Relaxed structures: YAgTe2

A uniaxial stress strained YAgTe2 along [110]. Positive strain is tensile. Indices refer to the conventional cell of the ordered crystal (P-421m). The atoms and the rest of the lattice relaxed, so that the only stress is the imposed one.

YAgTe2 (P-421m), relaxed in PBEsol (VASP):
{"group": "P-42_1m", "cell": {"a": 6.923, "c": 4.702}, "sites": [["Ag", "2a", 0, 0, 0], ["Te", "4e", 0.2023, 0.7023, 0.701], ["Y", "2c", 0, 0.5, 0.1821]]}

YAgTe2 (P-421m), -2% uniaxial strain along [110], relaxed in PBEsol (VASP):
{"group": "Cmm2", "cell": {"a": 9.594, "b": 9.746, "c": 4.776}, "sites": [["Ag", "4c", 0.25, 0.25, 0.002], ["Te", "4d", 0.2005, 0.5, 0.3018], ["Te", "4e", 0, 0.2014, 0.6986], ["Y", "2a", 0, 0, 0.1757], ["Y", "2b", 0, 0.5, 0.8196]]}

YAgTe2 (P-421m), -1% uniaxial strain along [110], relaxed in PBEsol (VASP):
{"group": "Cmm2", "cell": {"a": 9.692, "b": 9.769, "c": 4.738}, "sites": [["Ag", "4c", 0.25, 0.25, 0.0009], ["Te", "4d", 0.2014, 0.5, 0.3004], ["Te", "4e", 0, 0.2018, 0.6998], ["Y", "2a", 0, 0, 0.1789], ["Y", "2b", 0, 0.5, 0.8187]]}

YAgTe2 (P-421m), +1% uniaxial strain along [110], relaxed in PBEsol (VASP):
{"group": "Cmm2", "cell": {"a": 9.811, "b": 9.888, "c": 4.667}, "sites": [["Ag", "4c", 0.25, 0.25, 0.0009], ["Te", "4d", 0.2027, 0, 0.2979], ["Te", "4e", 0, 0.2969, 0.7024], ["Y", "2a", 0, 0, 0.8149], ["Y", "2b", 0, 0.5, 0.1828]]}

YAgTe2 (P-421m), +2% uniaxial strain along [110], relaxed in PBEsol (VASP):
{"group": "Cmm2", "cell": {"a": 9.83, "b": 9.986, "c": 4.633}, "sites": [["Ag", "4c", 0.25, 0.25, 0.0018], ["Te", "4d", 0.2031, 0, 0.2967], ["Te", "4e", 0, 0.2961, 0.7038], ["Y", "2a", 0, 0, 0.812], ["Y", "2b", 0, 0.5, 0.1835]]}

YAgTe2 (P-421m), +2% uniaxial strain along [110], other dimensions held, relaxed in PBEsol (VASP):
{"group": "Cmm2", "cell": {"a": 9.79, "b": 9.986, "c": 4.703}, "sites": [["Ag", "4c", 0.25, 0.25, 0.0021], ["Te", "4d", 0.2018, 0, 0.2944], ["Te", "4e", 0, 0.2972, 0.7064], ["Y", "2a", 0, 0, 0.8102], ["Y", "2b", 0, 0.5, 0.184]]}
